Relaxed structures: Ag3Hg

In Ag3Hg, one Hg atom in 8 was replaced by Al, Ga or Sn. All runs used one cell of 32 atoms, in which the atoms and the lattice relaxed.

Ag3Hg (Pm-3m), relaxed in r2SCAN (VASP):
{"group": "Pm-3m", "cell": {"a": 4.185}, "sites": [["Ag", "3c", 0, 0.5, 0.5], ["Hg", "1a", 0, 0, 0]]}

Al substituting for Hg in Ag3Hg (Pm-3m), 1 in 8, relaxed in r2SCAN (VASP):
{"group": "Pm-3m", "cell": {"a": 8.344}, "sites": [["Ag", "12i", 0, 0.2446, 0.2446], ["Ag", "12j", 0.2494, 0.2494, 0.5], ["Al", "1a", 0, 0, 0], ["Hg", "1b", 0.5, 0.5, 0.5], ["Hg", "3c", 0, 0.5, 0.5], ["Hg", "3d", 0, 0, 0.5]]}

Al substituting for Hg in Ag3Hg (Pm-3m), 1 in 8, relaxed in PBEsol (VASP):
{"group": "Pm-3m", "cell": {"a": 8.232}, "sites": [["Ag", "12i", 0, 0.2454, 0.2454], ["Ag", "12j", 0.2495, 0.2495, 0.5], ["Al", "1a", 0, 0, 0], ["Hg", "1b", 0.5, 0.5, 0.5], ["Hg", "3c", 0, 0.5, 0.5], ["Hg", "3d", 0, 0, 0.5]]}

Ga substituting for Hg in Ag3Hg (Pm-3m), 1 in 8, relaxed in r2SCAN (VASP):
{"group": "Pm-3m", "cell": {"a": 8.349}, "sites": [["Ag", "12i", 0, 0.2458, 0.2458], ["Ag", "12j", 0.2495, 0.2495, 0.5], ["Ga", "1a", 0, 0, 0], ["Hg", "1b", 0.5, 0.5, 0.5], ["Hg", "3c", 0, 0.5, 0.5], ["Hg", "3d", 0, 0, 0.5]]}

Ga substituting for Hg in Ag3Hg (Pm-3m), 1 in 8, relaxed in PBEsol (VASP):
{"group": "Pm-3m", "cell": {"a": 8.235}, "sites": [["Ag", "12i", 0, 0.2463, 0.2463], ["Ag", "12j", 0.2495, 0.2495, 0.5], ["Ga", "1a", 0, 0, 0], ["Hg", "1b", 0.5, 0.5, 0.5], ["Hg", "3c", 0, 0.5, 0.5], ["Hg", "3d", 0, 0, 0.5]]}

Sn substituting for Hg in Ag3Hg (Pm-3m), 1 in 8, relaxed in r2SCAN (VASP):
{"group": "Pm-3m", "cell": {"a": 8.386}, "sites": [["Ag", "12i", 0, 0.2502, 0.2502], ["Ag", "12j", 0.2504, 0.2504, 0.5], ["Hg", "1b", 0.5, 0.5, 0.5], ["Hg", "3c", 0, 0.5, 0.5], ["Hg", "3d", 0, 0, 0.5], ["Sn", "1a", 0, 0, 0]]}

Sn substituting for Hg in Ag3Hg (Pm-3m), 1 in 8, relaxed in PBEsol (VASP):
{"group": "Pm-3m", "cell": {"a": 8.271}, "sites": [["Ag", "12i", 0, 0.2503, 0.2503], ["Ag", "12j", 0.2503, 0.2503, 0.5], ["Hg", "1b", 0.5, 0.5, 0.5], ["Hg", "3c", 0, 0.5, 0.5], ["Hg", "3d", 0, 0, 0.5], ["Sn", "1a", 0, 0, 0]]}
